Relaxed structures: Mn2CoGe

A uniaxial stress strained Mn2CoGe along [001]. Positive strain is tensile. The atoms and the rest of the lattice relaxed, so that the only stress is the imposed one.

Mn2CoGe (F-43m), -0.5% uniaxial strain along [001], spin-polarized, relaxed in PBEsol (VASP) (doubtful):
{"group": "I-4m2", "cell": {"a": 4.002, "c": 5.62}, "sites": [["Co", "2b", 0, 0, 0.5], ["Ge", "2c", 0, 0.5, 0.25], ["Mn", "2a", 0, 0, 0], ["Mn", "2d", 0, 0.5, 0.75]]}

Mn2CoGe (F-43m), -0.5% uniaxial strain along [001], spin-polarized, relaxed in LDA (SIESTA):
{"group": "I-4m2", "cell": {"a": 3.969, "c": 5.574}, "sites": [["Co", "2b", 0, 0, 0.5], ["Ge", "2c", 0, 0.5, 0.25], ["Mn", "2a", 0, 0, 0], ["Mn", "2d", 0, 0.5, 0.75]]}

Mn2CoGe (F-43m), +0.5% uniaxial strain along [001], spin-polarized, relaxed in PBEsol (VASP) (doubtful):
{"group": "I-4m2", "cell": {"a": 3.986, "c": 5.677}, "sites": [["Co", "2b", 0, 0, 0.5], ["Ge", "2c", 0, 0.5, 0.25], ["Mn", "2a", 0, 0, 0], ["Mn", "2d", 0, 0.5, 0.75]]}

Mn2CoGe (F-43m), +0.5% uniaxial strain along [001], spin-polarized, relaxed in LDA (SIESTA):
{"group": "I-4m2", "cell": {"a": 3.953, "c": 5.63}, "sites": [["Co", "2b", 0, 0, 0.5], ["Ge", "2c", 0, 0.5, 0.25], ["Mn", "2a", 0, 0, 0], ["Mn", "2d", 0, 0.5, 0.75]]}

Mn2CoGe (F-43m), +1% uniaxial strain along [001], spin-polarized, relaxed in PBEsol (VASP) (doubtful):
{"group": "I-4m2", "cell": {"a": 3.977, "c": 5.705}, "sites": [["Co", "2b", 0, 0, 0.5], ["Ge", "2c", 0, 0.5, 0.25], ["Mn", "2a", 0, 0, 0], ["Mn", "2d", 0, 0.5, 0.75]]}

Mn2CoGe (F-43m), +1% uniaxial strain along [001], spin-polarized, relaxed in LDA (SIESTA):
{"group": "I-4m2", "cell": {"a": 3.945, "c": 5.658}, "sites": [["Co", "2b", 0, 0, 0.5], ["Ge", "2c", 0, 0.5, 0.25], ["Mn", "2a", 0, 0, 0], ["Mn", "2d", 0, 0.5, 0.75]]}

Mn2CoGe (F-43m), +1% uniaxial strain along [001], other dimensions held, spin-polarized, relaxed in PBEsol (VASP) (doubtful):
{"group": "I-4m2", "cell": {"a": 3.994, "c": 5.705}, "sites": [["Co", "2b", 0, 0, 0.5], ["Ge", "2c", 0, 0.5, 0.25], ["Mn", "2a", 0, 0, 0], ["Mn", "2d", 0, 0.5, 0.75]]}

Mn2CoGe (F-43m), +1% uniaxial strain along [001], other dimensions held, spin-polarized, relaxed in LDA (SIESTA):
{"group": "I-4m2", "cell": {"a": 3.961, "c": 5.658}, "sites": [["Co", "2b", 0, 0, 0.5], ["Ge", "2c", 0, 0.5, 0.25], ["Mn", "2a", 0, 0, 0], ["Mn", "2d", 0, 0.5, 0.75]]}
